Computed properties of Y4FeRuCo2 (Pm)

Y4FeRuCo2 was derived from Y2RuCo (P21/m) by replacing 50% of the Ru by Fe in an ordered pattern.

PBEsol: plane-wave DFT (our DFT code), gave the structure
HSE06: hybrid DFT (our DFT code), relaxed for itself
MACE-MPA-0: machine-learned potential, relaxed for itself

Computing times, on virtual CPUs of a shared AMD EPYC server
Method | k-points | One run
PBEsol (our DFT code) | 7×9×5 | 4.4 min on 1 CPU
r2SCAN (our DFT code) | 7×9×5 | 2.8 min on 2 CPUs
HSE06 (our DFT code) | 6×7×4 | 4.2 min on 8 CPUs
HISS (our DFT code) | 6×7×4 | 4 min on 8 CPUs
MACE-MPA-0 | n/a | under 1 s on 1 CPU
PBEsol+DMFT (w2dynamics) | 10×6×4 | not given
One run is the wall time to compute the 8-atom cell from scratch, at fixed geometry with those k-points, plus any analysis of its bands, orbitals and charges, which differs between methods. DMFT's k-points and times are for primitive cells, which can have fewer atoms, and one run covers its bands and all the iterations of its loop.

HSE06 tends to make a metal's bands too wide and its moments too large, so a GGA is often nearer to measurement. Bulk Y4FeRuCo2 was computed with parallel spins. At its relaxed geometry under PBEsol, the lower of two antiparallel starts ends within 15 meV per magnetic atom, so the true order is left open.

The crystal is monoclinic (Pm). Its primitive cell in POSCAR format:
Y4FeRuCo2
1.0
5.4347 0 -0.0191
0 3.8829 0
-2.265 0 7.6494
Co Y Fe Ru
2 4 1 1
Direct
0.6603 0.75 0.283
0.3279 0.25 0.7231
0.2213 0.75 0.4278
0.7832 0.25 0.574
0.7165 0.75 0.9254
0.2813 0.25 0.0708
0.1729 0.75 0.7742
0.8365 0.25 0.2217

Property | Method and value
Formation energy (eV/atom) | PBEsol gives −0.137, MACE-MPA-0 gives −0.164
Spin moment per atom (μB) | PBEsol gives 0.25, HSE06 gives 0.57
Volume per atom (Å³) | PBEsol gives 20.16, MACE-MPA-0 gives 21.26
Bulk modulus (GPa) | PBEsol gives 75, MACE-MPA-0 gives 69

It has no band gap in PBEsol. It has none in HSE06 or HISS either. Local-orbital PBEsol in the program CP2K has no result, as it didn't converge within the allowed steps. r2SCAN-L in the program VASP has no result, as it failed a test of convergence. Dynamical mean-field theory (PBEsol+DMFT in w2dynamics; U = 7.3 eV and J = 0.88 eV on Co d; U = 6.6 eV and J = 0.82 eV on Fe d; U = 4.7 eV and J = 0.62 eV on Ru d) describes the paramagnet at 600 K. Such results depend on U and J. The paramagnet is a Fermi liquid. It has a mass enhancement of 1.7 and unscreened d moments of up to 0.9 μB.

At 0 K, PBEsol finds no imaginary vibration at the zone centre. Its PBEsol energy of mixing from Y2RuCo and Y2FeCo in the P21/m structure is +4 meV/atom.